Relaxed structures: NbMoS3Se

A uniaxial stress strained a sheet of NbMoS3Se along a shortest lattice vector. Positive strain is tensile. The atoms and the rest of the lattice relaxed, so that the only stress is the imposed one.

A sheet of NbMoS3Se, -1.5% uniaxial strain along a shortest lattice vector, relaxed in PBE:
6
Lattice="0 -5.7598 0 3.2636 0 0 0 0 16.2672" pbc="T T F"
Se 1.632 -0.926 6.49
S 0 -3.762 6.638
Nb 1.632 -4.705 8.209
Mo 0 -1.903 8.189
S 1.632 -0.932 9.692
S 0 -3.751 9.771

A sheet of NbMoS3Se, -0.75% uniaxial strain along a shortest lattice vector, relaxed in PBE:
6
Lattice="0 -5.7489 0 3.2884 0 0 0 0 16.2672" pbc="T T F"
Se 1.644 -0.926 6.493
S 0 -3.756 6.642
Nb 1.644 -4.692 8.209
Mo 0 -1.897 8.189
S 1.644 -0.931 9.688
S 0 -3.745 9.767

A sheet of NbMoS3Se, +0.75% uniaxial strain along a shortest lattice vector, relaxed in PBE:
6
Lattice="0 -5.7265 0 3.3381 0 0 0 0 16.2672" pbc="T T F"
Se 1.669 -0.926 6.499
S 0 -3.743 6.649
Nb 1.669 -4.667 8.209
Mo 0 -1.886 8.189
S 1.669 -0.93 9.681
S 0 -3.733 9.761

A sheet of NbMoS3Se, +1.5% uniaxial strain along a shortest lattice vector, relaxed in PBE:
6
Lattice="0 -5.7153 0 3.363 0 0 0 0 16.2672" pbc="T T F"
Se 1.681 -0.926 6.502
S 0 -3.737 6.652
Nb 1.681 -4.655 8.209
Mo 0 -1.88 8.19
S 1.681 -0.929 9.678
S 0 -3.727 9.757

A sheet of NbMoS3Se, +1.5% uniaxial strain along a shortest lattice vector, other dimensions held, relaxed in PBE:
6
Lattice="0 -5.7377 0 3.363 0 0 0 0 16.2672" pbc="T T F"
Se 1.681 -0.929 6.505
S 0 -3.751 6.654
Nb 1.681 -4.674 8.209
Mo 0 -1.889 8.19
S 1.681 -0.933 9.675
S 0 -3.741 9.756
